Relaxed structures: CuBiO2

Hydrostatic pressure was applied to CuBiO2. The atoms and the lattice relaxed at each pressure.

CuBiO2 (Pma2), unstable to distortion according to a learned potential, relaxed in LDA (CP2K):
{"group": "Pma2", "cell": {"a": 4.706, "b": 6.301, "c": 4.324}, "sites": [["Bi", "2c", 0.25, 0.7094, 0.7761], ["Cu", "2c", 0.25, 0.1031, 0.1077], ["O", "2c", 0.25, 0.3395, 0.8433], ["O", "2c", 0.25, 0.829, 0.2729]]}

CuBiO2 (Pma2), at 5 GPa, relaxed in rev-vdW-DF2 (VASP):
{"group": "Pma2", "cell": {"a": 4.534, "b": 5.341, "c": 4.59}, "sites": [["Bi", "2c", 0.25, 0.7533, 0.749], ["Cu", "2c", 0.25, 0.1691, 0.1995], ["O", "2c", 0.25, 0.3455, 0.7868], ["O", "2c", 0.25, 0.7817, 0.2647]]}

CuBiO2 (Pma2), at 5 GPa, relaxed in LDA (CP2K):
{"group": "Pma2", "cell": {"a": 4.479, "b": 5.364, "c": 4.553}, "sites": [["Bi", "2c", 0.25, 0.7522, 0.7496], ["Cu", "2c", 0.25, 0.1568, 0.1836], ["O", "2c", 0.25, 0.3469, 0.8004], ["O", "2c", 0.25, 0.7904, 0.2664]]}

CuBiO2 (Pma2), at 10 GPa, relaxed in rev-vdW-DF2 (VASP):
{"group": "Pma2", "cell": {"a": 4.393, "b": 5.204, "c": 4.535}, "sites": [["Bi", "2c", 0.25, 0.7654, 0.7493], ["Cu", "2c", 0.25, 0.2083, 0.247], ["O", "2c", 0.25, 0.3513, 0.7532], ["O", "2c", 0.25, 0.7645, 0.2506]]}

CuBiO2 (Pma2), at 10 GPa, relaxed in LDA (CP2K):
{"group": "Pma2", "cell": {"a": 4.382, "b": 5.192, "c": 4.508}, "sites": [["Bi", "2c", 0.25, 0.7611, 0.7442], ["Cu", "2c", 0.25, 0.1778, 0.2087], ["O", "2c", 0.25, 0.3484, 0.7908], ["O", "2c", 0.25, 0.7786, 0.2562]]}
